Relaxed structures: VCoSi

In VCoSi, one Si atom in 8 was replaced by Ga or As. All runs used one cell of 24 atoms, in which the atoms and the lattice relaxed.

Ga substituting for Si in VCoSi (F-43m), 1 in 8, relaxed in PBE (GPAW):
{"group": "F-43m", "cell": {"a": 10.892}, "sites": [["Co", "16e", 0.1223, 0.1223, 0.1223], ["Co", "16e", 0.1251, 0.1251, 0.6251], ["Ga", "4c", 0.25, 0.25, 0.25], ["Si", "4d", 0.25, 0.25, 0.75], ["Si", "24f", 0, 0, 0.2507], ["V", "4a", 0, 0, 0], ["V", "4b", 0, 0, 0.5], ["V", "24g", 0.0011, 0.25, 0.75]]}

As substituting for Si in VCoSi (F-43m), 1 in 8, relaxed in PBE (GPAW):
{"group": "F-43m", "cell": {"a": 10.879}, "sites": [["As", "4a", 0, 0, 0], ["Co", "16e", 0.1245, 0.1245, 0.3755], ["Co", "16e", 0.1257, 0.1257, 0.8743], ["Si", "4b", 0, 0, 0.5], ["Si", "24g", 0.0001, 0.25, 0.25], ["V", "4c", 0.25, 0.25, 0.25], ["V", "4d", 0.25, 0.25, 0.75], ["V", "24f", 0, 0, 0.2522]]}
